Relaxed structures: Ga2AlP3

In Ga2AlP3, a fraction x of the P atoms was replaced by As. Every composition used one cell of 12 atoms with 6 of these sites, and the atoms and the lattice relaxed.

Ga2AlP3 (Cc), relaxed in PBEsol+D3 (GPAW):
{"group": "Cc", "cell": {"a": 11.531, "b": 6.659, "c": 7.418, "beta": 121.22}, "sites": [["Al", "4a", 0.417, 0.417, 0.5003], ["Ga", "4a", 0.0836, 0.4165, 0.5009], ["Ga", "4a", 0.2502, 0.0832, 0.0012], ["P", "4a", 0.0406, 0.083, 0.3729], ["P", "4a", 0.2087, 0.417, 0.8746], ["P", "4a", 0.3749, 0.0844, 0.3751]]}

Ga4Al2AsP5 (P1), relaxed in PBEsol (VASP):
12
Lattice="5.7988 -3.3489 0.0006 5.798 3.3476 0.0007 -3.8649 0.0005 6.3664" pbc="T T T"
Al 4.789 -2.753 0.018
Ga 6.749 0.5 0.025
Ga 2.952 0.573 0.018
P 4.842 -2.769 2.389
P 2.915 0.545 2.383
P 6.747 0.553 2.39
Al 8.702 -0.559 3.128
Ga 0.97 -0.556 3.164
Ga 4.83 -0.556 3.219
P 0.967 -0.553 5.542
P 4.825 -0.562 5.59
As 2.901 2.785 5.567

Ga4Al2AsP5 (P1), relaxed in PBEsol+D3 (GPAW):
12
Lattice="5.8013 -3.3504 -0.0014 5.7993 3.347 -0.0007 -3.8681 0.0018 6.3831" pbc="T T T"
Al 4.792 -2.758 0.02
Ga 6.755 0.507 0.019
Ga 2.946 0.57 0.021
P 4.834 -2.778 2.384
P 6.761 0.548 2.391
P 2.913 0.556 2.394
Al 8.705 -0.558 3.135
Ga 0.967 -0.558 3.179
Ga 4.834 -0.559 3.223
P 0.963 -0.565 5.562
P 4.836 -0.557 5.599
As 2.89 2.793 5.569

Ga4Al2As3P3 (P1), relaxed in r2SCAN (VASP):
12
Lattice="5.8807 -3.3945 0.0017 5.8815 3.396 -0.0002 -3.92 -0.0023 6.4615" pbc="T T T"
Ga 2.983 0.527 0.015
Ga 6.807 0.549 0.061
As 4.911 -2.822 2.424
P 2.941 0.55 2.402
P 6.846 0.572 2.439
Al 8.778 -0.602 3.176
Ga 4.889 -0.512 3.229
Ga 1.031 -0.584 3.253
P 0.995 -0.559 5.647
As 2.943 2.813 5.626
As 4.892 -0.559 5.675
Al 0.996 -2.774 6.447

Ga4Al2As3P3 (P1), relaxed in PBEsol (VASP):
12
Lattice="5.875 -3.3912 0.003 5.8759 3.3927 0.0004 -3.9151 -0.003 6.4486" pbc="T T T"
Ga 2.983 0.523 0.012
Ga 6.796 0.55 0.069
As 4.912 -2.815 2.426
P 2.938 0.541 2.392
P 6.832 0.574 2.441
Ga 1.034 -0.584 3.247
Al 8.768 -0.605 3.161
Ga 4.881 -0.507 3.229
P 0.998 -0.553 5.633
As 2.947 2.804 5.613
As 4.883 -0.56 5.673
Al 1 -2.768 6.432

Ga4Al2As3P3 (P1), relaxed in PBEsol+D3 (GPAW):
12
Lattice="5.8708 -3.3863 0.0007 5.8728 3.3897 -0.0007 -3.9146 -0.0025 6.4595" pbc="T T T"
Ga 2.975 0.527 0.014
Ga 6.8 0.554 0.064
As 4.9 -2.819 2.419
P 2.934 0.552 2.4
P 6.839 0.57 2.442
Al 8.763 -0.601 3.168
Ga 4.88 -0.513 3.232
Ga 1.027 -0.581 3.256
P 0.993 -0.561 5.646
As 2.936 2.809 5.614
As 4.887 -0.553 5.675
Al 0.997 -2.766 6.444

Ga4Al2As5P (P1), relaxed in PBEsol (VASP):
12
Lattice="5.954 -3.4378 0.0002 5.9538 3.4374 0 -3.9692 0 6.5384" pbc="T T T"
As 4.982 -2.853 2.444
As 2.98 0.552 2.445
As 6.928 0.58 2.451
Al 8.937 -0.574 3.241
Ga 0.994 -0.57 3.323
Ga 4.96 -0.575 3.305
P 0.991 -0.566 5.711
As 2.979 2.86 5.698
As 4.955 -0.575 5.751
Al 1.006 -2.802 6.52
Ga -0.948 0.529 6.524
Ga 2.914 0.553 6.53

Ga4Al2As5P (P1), relaxed in PBEsol+D3 (GPAW):
12
Lattice="5.9438 -3.4306 -0.0009 5.9435 3.4301 0.0001 -3.9628 0.0011 6.5392" pbc="T T T"
As 4.966 -2.853 2.435
As 2.973 0.559 2.449
As 6.924 0.576 2.448
Al 8.922 -0.571 3.244
Ga 0.99 -0.571 3.324
Ga 4.953 -0.576 3.302
P 0.988 -0.573 5.717
As 4.954 -0.569 5.747
As 2.967 2.861 5.693
Al 1.004 -2.798 6.522
Ga -0.954 0.533 6.531
Ga 2.916 0.557 6.531

Ga2AlAs3 (Cc), relaxed in PBEsol+D3 (GPAW):
{"group": "Cc", "cell": {"a": 11.958, "b": 6.906, "c": 7.693, "beta": 121.22}, "sites": [["Al", "4a", 0.4171, 0.4169, 0.5005], ["As", "4a", 0.0409, 0.0833, 0.3734], ["As", "4a", 0.2084, 0.4168, 0.8746], ["As", "4a", 0.3748, 0.084, 0.3747], ["Ga", "4a", 0.0835, 0.4165, 0.5009], ["Ga", "4a", 0.2502, 0.0831, 0.0009]]}
